Crystal record: Ti3Sn2S5Se5 (P3m1)

This crystal was modelled from Hf3Sn2S5Se5 (P3m1; itself made from HfS2 by substitution) by replacing Hf by Ti.

Method
Structure relaxed by r2SCAN+D3(BJ) in our DFT code. Relaxed separately: rVV10 (our DFT code) and the hybrid HSE06+D3(BJ) (our DFT code).

Computing times, on virtual CPUs of a shared AMD EPYC server
Method | k-points | One run
r2SCAN+D3(BJ) (our DFT code) | 9×9×1 | 78 s on 1 CPU
rVV10 (our DFT code) | 9×9×1 | 48 s on 1 CPU
r2SCAN+rVV10 (our DFT code) | 9×9×1 | 82 s on 1 CPU
HSE06+D3(BJ) (VASP) | 8×8×1 | not given
HSE06+D3(BJ) (our DFT code) | 9×9×1 | 97 s on 6 CPUs
One run is the wall time to compute the 15-atom cell from scratch, at fixed geometry with those k-points, plus any analysis of its bands, orbitals and charges, which differs between methods. HSE06+D3(BJ) (VASP) takes its exact exchange from every second k-point along each axis.

The formation energy's elemental references include the S8 molecule. HSE06+D3(BJ) (our DFT code): In tests on layered crystals, this functional made a layer's own lattice about 1% too small, and put the layers about 3% too close. HSE06+D3(BJ) tends to make a metal's bands too wide and its moments too large, so a GGA is often nearer to measurement. The density of states is a broadened average over interpolated bands, and can be 20% or more from the value at the Fermi level itself.

Structure
The crystal is trigonal, P3m1 (No. 156), with a = 3.592 Å, c = 29.821 Å. Its sites are S 1c (2/3, 1/3, 0.1450), 1b (1/3, 2/3, 0.0458), 1c (2/3, 1/3, 0.3523), 1c (2/3, 1/3, 0.9568), 1b (1/3, 2/3, 0.8577); Se 1b (1/3, 2/3, 0.2501), 1c (2/3, 1/3, 0.5477), 1b (1/3, 2/3, 0.4469), 1c (2/3, 1/3, 0.7525), 1b (1/3, 2/3, 0.6483); Sn 1a (0, 0, 0.1949), 1a (0, 0, 0.8077); Ti 1a (0, 0, 0.0013), 1a (0, 0, 0.3951), 1a (0, 0, 0.5979).

Stability
At 0 K, r2SCAN+D3(BJ) finds no imaginary vibration at the zone centre, though rVV10 finds it unstable, with imaginary vibration at the zone centre (down to 60i cm⁻¹).

Properties
Property | Method and value
Formation energy (eV/atom) | r2SCAN+D3(BJ) gives −1.037, rVV10 gives −0.873, HSE06+D3(BJ) gives −1.032
Volume per atom (Å³) | r2SCAN+D3(BJ) gives 22.22, rVV10 gives 22.87, HSE06+D3(BJ) gives 20.84
Density of states within 0.4 eV of E_F (states/eV per atom) | r2SCAN+D3(BJ) gives 0.22, rVV10 gives 0.34
Highest phonon at Γ (cm⁻¹) | r2SCAN+D3(BJ) gives 357, rVV10 gives 327

It has no band gap in r2SCAN+D3(BJ), and the states at the Fermi level are mainly Ti d.